Tetragonal AgBSnO4 from first principles

This crystal was built from AgBGeO4 (I-4) by replacing Ge by Sn.

How was it computed?
Structure relaxed by r2SCAN in our DFT code. Also run on that structure: G0W0@PBEsol (VASP). Relaxed separately: PBEsol (VASP).

Computing times, on virtual CPUs of a shared AMD EPYC server
Method | k-points | One run
r2SCAN (our DFT code) | 11×11×11 | 2.6 min on 1 CPU
r2SCAN (VASP) | 11×11×11 | not given
PBEsol (VASP) | 11×11×11 | not given
r2SCAN+rVV10 (VASP) | 11×11×11 | not given
MS-PBEl (VASP) | 11×11×11 | not given
HSE06 (our DFT code) | 6×6×6 | 58 s on 2 CPUs
DSH (VASP) | 6×6×6 | not given
G0W0@PBEsol (VASP) | 4×4×4 | not given
evGW0@PBEsol (VASP) | 4×4×4 | not given
RPA@r2SCAN (VASP) | n/a | not given
One run is the wall time to compute the 7-atom cell from scratch, at fixed geometry with those k-points, plus any analysis of its bands, orbitals and charges, which differs between methods. One run of DSH (VASP) leaves out the run for its permittivity. The RPA's time for a cell covers about twenty starts of its program, on the primitive cell and several k-meshes, which count as one run.

The G0W0@PBEsol gap is rough, as its basis and k-mesh aren't fully converged.

Where are the atoms?
data_AgBSnO4
_symmetry_space_group_name_H-M 'I-4'
_symmetry_Int_Tables_number 82
_cell_length_a 5.103
_cell_length_b 5.103
_cell_length_c 7.177
_cell_angle_alpha 90
_cell_angle_beta 90
_cell_angle_gamma 90
loop_
_atom_site_label
_atom_site_fract_x
_atom_site_fract_y
_atom_site_fract_z
B1 0.5 0 0.25
O1 0.3613 0.2003 0.1387
Sn1 0 0 0.5
Ag1 0 0 0

Ag has 4 O at 2.33 Å; Sn has 4 O at 1.96 Å; B has 4 O at 1.48 Å.

What does the calculation predict?
Property | r2SCAN | G0W0@PBEsol | PBEsol
Band gap (eV) | 1.14 | 2.43 | 0.49
Formation energy (eV/atom) | −1.582 | n/a | −1.509
Volume per atom (Å³) | 13.35 | n/a | 13.20
Harmonic-mean electron mass (m_e) | 0.348 | n/a | 0.305

In r2SCAN the gap is indirect; the valence edge is mainly Ag d and O p; the conduction edge is mainly Ag s, Sn s and O s. The self-consistent evGW0@PBEsol in the program VASP gives a band gap of 2.77 eV. The hybrid DSH in the program VASP disagrees on the band gap, giving 3.94 eV.

What is known of its stability?
At 0 K, the machine-learned potential MACE-MPA-0 finds no imaginary vibration in a supercell of 56 atoms. The RPA's numerical error is about 5 meV per atom in a crystal with a clear gap and 15 in one without, or at times three times that, so it doesn't resolve smaller differences. In RPA@r2SCAN (VASP), at the r2SCAN geometry, this crystal's formation energy from the elements is −1.615 eV/atom.